Relaxed structures: Ag2SO3

In Ag2SO3, every Ag atom was replaced by Na, Cu or Au. Each began in the structure of Ag2SO3, and the atoms and the lattice relaxed within its symmetry.

Ag2SO3 (P21/c), relaxed in r2SCAN (VASP):
{"group": "P2_1/c", "cell": {"a": 4.589, "b": 7.991, "c": 10.277, "beta": 111.89}, "sites": [["Ag", "4e", 0.0693, 0.5223, 0.7038], ["Ag", "4e", 0.3648, 0.613, 0.0641], ["O", "4e", 0.1663, 0.125, 0.6278], ["O", "4e", 0.3108, 0.1929, 0.9721], ["O", "4e", 0.3439, 0.7181, 0.2844], ["S", "4e", 0.3146, 0.206, 0.1199]]}

Ag2SO3 (P21/c), relaxed in PBEsol (Quantum ESPRESSO):
{"group": "P2_1/c", "cell": {"a": 4.576, "b": 7.952, "c": 10.173, "beta": 112.14}, "sites": [["Ag", "4e", 0.0785, 0.5226, 0.7034], ["Ag", "4e", 0.3701, 0.6117, 0.0648], ["O", "4e", 0.1594, 0.1231, 0.6265], ["O", "4e", 0.3096, 0.1913, 0.9699], ["O", "4e", 0.343, 0.7192, 0.2817], ["S", "4e", 0.3111, 0.2059, 0.1199]]}

Na2SO3 (P21/c), relaxed in PBEsol (Quantum ESPRESSO):
{"group": "P2_1/c", "cell": {"a": 5.469, "b": 6.108, "c": 10.934, "beta": 119.83}, "sites": [["Na", "4e", 0.0144, 0.0117, 0.7605], ["Na", "4e", 0.3256, 0.6607, 0.0776], ["O", "4e", 0.1221, 0.2445, 0.6229], ["O", "4e", 0.2643, 0.2123, 0.445], ["O", "4e", 0.378, 0.7498, 0.8058], ["S", "4e", 0.3323, 0.163, 0.0812]]}

Cu2SO3 (P21/c), relaxed in PBEsol (Quantum ESPRESSO):
{"group": "P2_1/c", "cell": {"a": 4.225, "b": 7.25, "c": 9.395, "beta": 111.14}, "sites": [["Cu", "4e", 0.0811, 0.5327, 0.6991], ["Cu", "4e", 0.3834, 0.6048, 0.0692], ["O", "4e", 0.1292, 0.1134, 0.6231], ["O", "4e", 0.3255, 0.1884, 0.9633], ["O", "4e", 0.3358, 0.7205, 0.2664], ["S", "4e", 0.297, 0.1966, 0.1224]]}

Au2SO3 (P21/c), relaxed in PBEsol (Quantum ESPRESSO):
{"group": "P2_1/c", "cell": {"a": 4.982, "b": 9.999, "c": 8.973, "beta": 117.49}, "sites": [["Au", "4e", 0.1844, 0.5084, 0.9137], ["Au", "4e", 0.4681, 0.0452, 0.7966], ["O", "4e", 0.194, 0.1927, 0.3492], ["O", "4e", 0.2416, 0.7077, 0.9969], ["O", "4e", 0.4963, 0.1615, 0.1983], ["S", "4e", 0.477, 0.2358, 0.3398]]}

Na2SO3 (P21/c), held on the lattice of Ag2SO3, relaxed in r2SCAN (VASP):
{"group": "P2_1/c", "cell": {"a": 4.588, "b": 7.99, "c": 10.278, "beta": 111.86}, "sites": [["Na", "4e", 0.0334, 0.0285, 0.7894], ["Na", "4e", 0.254, 0.6671, 0.0635], ["O", "4e", 0.2331, 0.104, 0.6245], ["O", "4e", 0.2893, 0.7316, 0.2956], ["O", "4e", 0.3242, 0.1995, 0.9667], ["S", "4e", 0.3592, 0.2208, 0.1192]]}

Na2SO3 (P21/c), held on the lattice of Ag2SO3, relaxed in PBEsol (Quantum ESPRESSO):
{"group": "P2_1/c", "cell": {"a": 4.578, "b": 7.953, "c": 10.17, "beta": 112.09}, "sites": [["Na", "4e", 0.0117, 0.0221, 0.7835], ["Na", "4e", 0.2589, 0.6738, 0.0634], ["O", "4e", 0.2405, 0.0985, 0.6267], ["O", "4e", 0.2839, 0.7317, 0.3032], ["O", "4e", 0.3001, 0.1992, 0.961], ["S", "4e", 0.3575, 0.2228, 0.1185]]}
